Relaxed structures: Ga2SeS

Biaxial strain was applied to a sheet of Ga2SeS in its plane. Positive strain is tensile. Only the atoms relaxed in the strained cells.

A sheet of Ga2SeS, -1% biaxial strain in its plane, relaxed in LDA (Quantum ESPRESSO):
4
Lattice="3.5804 0 0 -1.7902 3.1007 0 0 0 17.6943" pbc="T T F"
Se 0 0 6.508
Ga 0 2.067 7.729
Ga 0 2.067 10.131
S 0 0 11.186

A sheet of Ga2SeS, -0.5% biaxial strain in its plane, relaxed in LDA (Quantum ESPRESSO):
4
Lattice="3.5984 0 0 -1.7992 3.1163 0 0 0 17.6943" pbc="T T F"
Se 0 0 6.517
Ga 0 2.078 7.728
Ga 0 2.078 10.131
S 0 0 11.177

A sheet of Ga2SeS, +0.5% biaxial strain in its plane, relaxed in LDA (Quantum ESPRESSO):
4
Lattice="3.6346 0 0 -1.8173 3.1477 0 0 0 17.6943" pbc="T T F"
Se 0 0 6.534
Ga 0 2.098 7.728
Ga 0 2.098 10.132
S 0 0 11.16

A sheet of Ga2SeS, +1% biaxial strain in its plane, relaxed in LDA (Quantum ESPRESSO):
4
Lattice="3.6527 0 0 -1.8263 3.1633 0 0 0 17.6943" pbc="T T F"
Se 0 0 6.542
Ga 0 2.109 7.727
Ga 0 2.109 10.132
S 0 0 11.152
